Relaxed structures: HgTe

In HgTe, every Hg atom was replaced by Mg, Mn, Zn or Pb. Each began in the structure of HgTe, and the atoms and the lattice relaxed within its symmetry.

HgTe (F-43m), relaxed in r2SCAN+D3(BJ) (GPAW):
{"group": "F-43m", "cell": {"a": 6.537}, "sites": [["Hg", "4a", 0, 0, 0], ["Te", "4c", 0.25, 0.25, 0.25]]}

MnTe (F-43m), spin-polarized, not the ground state, relaxed in LDA (VASP):
{"group": "F-43m", "cell": {"a": 6.041}, "sites": [["Mn", "4a", 0, 0, 0], ["Te", "4c", 0.25, 0.25, 0.25]]}

PbTe (F-43m), unstable to distortion according to a learned potential, relaxed in PBEsol (GPAW):
{"group": "F-43m", "cell": {"a": 7.192}, "sites": [["Pb", "4a", 0, 0, 0], ["Te", "4c", 0.25, 0.25, 0.25]]}

PbTe (F-43m), unstable to distortion according to a learned potential, relaxed in r2SCAN+D3(BJ) (GPAW):
{"group": "F-43m", "cell": {"a": 7.24}, "sites": [["Pb", "4a", 0, 0, 0], ["Te", "4c", 0.25, 0.25, 0.25]]}

PbTe (F-43m), held on the lattice of HgTe, relaxed in PBEsol (GPAW):
{"group": "F-43m", "cell": {"a": 6.513}, "sites": [["Pb", "4a", 0, 0, 0], ["Te", "4c", 0.25, 0.25, 0.25]]}

PbTe (F-43m), held on the lattice of HgTe, relaxed in LDA (VASP):
{"group": "F-43m", "cell": {"a": 6.455}, "sites": [["Pb", "4a", 0, 0, 0], ["Te", "4c", 0.25, 0.25, 0.25]]}
